Nb3Cu4 (I4/mmm)

Nb3Cu4 was modelled from Ti3Cu4 (I4/mmm) by replacing Ti by Nb.

r2SCAN: meta-GGA DFT (VASP), gave the structure
PBEsol: plane-wave DFT (Quantum ESPRESSO), relaxed for itself
LDA: plane-wave DFT (VASP), relaxed for itself

Computing times, on virtual CPUs of a shared AMD EPYC server
Method | k-points | One run
r2SCAN (VASP) | 11×11×11 | not given
PBEsol (Quantum ESPRESSO) | 11×11×11 | 4.3 min on 8 CPUs
LDA (VASP) | 11×11×11 | not given
SCAN (VASP) | 11×11×11 | not given
MS-B86bl (VASP) | 11×11×11 | not given
PBEsol+DMFT (w2dynamics) | 12×12×12 | not given
One run is the wall time to compute the 7-atom cell from scratch, at fixed geometry with those k-points, plus any analysis of its bands, orbitals and charges, which differs between methods. DMFT's k-points and times are for primitive cells, which can have fewer atoms, and one run covers its bands and all the iterations of its loop.

A machine-learned potential finds that this structure, once disturbed, distorts and gains at least 44 meV per atom. The density of states is a broadened average over interpolated bands, and can be 20% or more from the value at the Fermi level itself.

The crystal is tetragonal (I4/mmm). Its primitive cell in fractional coordinates:
a, b, c = 3.222, 3.222, 10.122 Å; α, β, γ = 99.16°, 80.84°, 90°
Nb 0.7109 0.2891 0.5783
Nb 0.2891 0.7109 0.4217
Nb 0 0 0
Cu 0.5741 0.4259 0.8519
Cu 0.4259 0.5741 0.1481
Cu 0.8655 0.1345 0.2689
Cu 0.1345 0.8655 0.7311

In r2SCAN it is unstable against its elements.

Method | Formation energy (eV/atom) | Volume per atom (Å³) | Density of states at E_F (states/eV per atom)
r2SCAN | 0.162 | 14.62 | 0.64
PBEsol | 0.148 | 14.27 | 0.68
LDA | 0.167 | 13.99 | 0.67

It has no band gap in r2SCAN, and the states at the Fermi level are mainly Nb d. The machine-learned potential MACE-MPA-0 has no result, as it relaxes the crystal to another structure. Dynamical mean-field theory (PBEsol+DMFT in w2dynamics; U = 9.4 eV and J = 0.98 eV on Cu d; U = 3 eV and J = 0.48 eV on Nb d) describes the paramagnet at 600 K. Such results depend on U and J. The paramagnet is a Fermi liquid. It has a mass enhancement of 1.2 and no large unscreened d moment.